Relaxed structures: Sc5Al2N7

In Sc5Al2N7, every Sc atom was replaced by Ga, Y or In. Each began in the structure of Sc5Al2N7, and the atoms and the lattice relaxed within its symmetry.

Y5Al2N7 (R-3m), held on the lattice of Sc5Al2N7, relaxed in PBE (VASP):
{"group": "R-3m", "cell": {"a": 3.114, "c": 53.337}, "sites": [["Al", "6c", 0, 0, 0.1471], ["N", "3b", 0, 0, 0.5], ["N", "6c", 0, 0, 0.0772], ["N", "6c", 0, 0, 0.2049], ["N", "6c", 0, 0, 0.3591], ["Y", "3a", 0, 0, 0], ["Y", "6c", 0, 0, 0.2819], ["Y", "6c", 0, 0, 0.4362]]}
